Orthorhombic NbTa2Ge2Si4 from first principles

NbTa2Ge2Si4 was built from HfTa2Ge2Si4 (C222; itself made from TaSi2 by substitution) by replacing Hf by Nb.

r2SCAN: meta-GGA DFT (our DFT code), gave the structure
PBEsol: plane-wave DFT (our DFT code), relaxed for itself

Computing times, on virtual CPUs of a shared AMD EPYC server
Method | k-points | One run
r2SCAN (our DFT code) | 8×8×5 | 85 s on 1 CPU
PBEsol (our DFT code) | 8×8×5 | 45 s on 1 CPU
OFR2 (VASP) | 8×8×5 | not given
r2SCAN+SOC (our DFT code) | 8×8×5 | 2.2 min on 2 CPUs
HSE06 (our DFT code) | 8×8×5 | 89 s on 6 CPUs
PBEsol+DMFT (w2dynamics) | 8×8×6 | not given
One run is the wall time to compute the 9-atom cell from scratch, at fixed geometry with those k-points, plus any analysis of its bands, orbitals and charges, which differs between methods. DMFT's k-points and times are for primitive cells, which can have fewer atoms, and one run covers its bands and all the iterations of its loop.

The resistivity is only the part that phonons cause in a perfect, ordered crystal, by the Boltzmann equation with harmonic phonons and no thermal expansion. In tests, half of 74 compounds measured 1.1 to 2 times r2SCAN's value, or 1.2 to 2.1 times PBEsol's, in part from their defects. A quarter measured more, carbides often several times as much, and a few about a third less than was computed. Spin-orbit coupling is left out, and can matter with Ta: in tests with Ta, W, Re, Ir and Pt, leaving it out put the resistivity 4 to 36% low. The mean over directions is the inverse of the mean conductivity, and is near a polycrystal's value.

The crystal is orthorhombic (C222). Its primitive cell in JSON:
{"lattice_angstrom": [[2.4195, -4.2049, 0.0], [2.4195, 4.2049, 0.0], [0.0, 0.0, 6.6296]], "species": ["Si", "Si", "Si", "Si", "Ge", "Ge", "Nb", "Ta", "Ta"], "fractional": [[0.8341, 0.6826, 0.664], [0.6826, 0.8341, 0.336], [0.1659, 0.3174, 0.664], [0.3174, 0.1659, 0.336], [0.1623, 0.8377, 0.0], [0.8377, 0.1623, 0.0], [0.5, 0.5, 0.0], [0.0, 0.5, 0.3406], [0.5, 0.0, 0.6594]]}

Property | r2SCAN | PBEsol
Formation energy (eV/atom) | −0.393 | −0.518
Volume per atom (Å³) | 14.99 | 14.82
Resistivity from phonons at 300 K (mean over directions), in μΩ cm | 37.9 | 39.0
Bulk modulus (GPa) | n/a | 183

It has no band gap in r2SCAN, and the states at the Fermi level are mainly Ta d and Nb d. It has none in HSE06 either. Dynamical mean-field theory (PBEsol+DMFT in w2dynamics; U = 3 eV and J = 0.48 eV on Nb d) describes the paramagnet at 600 K. Such results depend on U and J. The paramagnet is a Fermi liquid. It has a mass enhancement of 1.0 and no large unscreened d moment.

At 0 K, r2SCAN finds no imaginary vibration in a supercell of 162 atoms.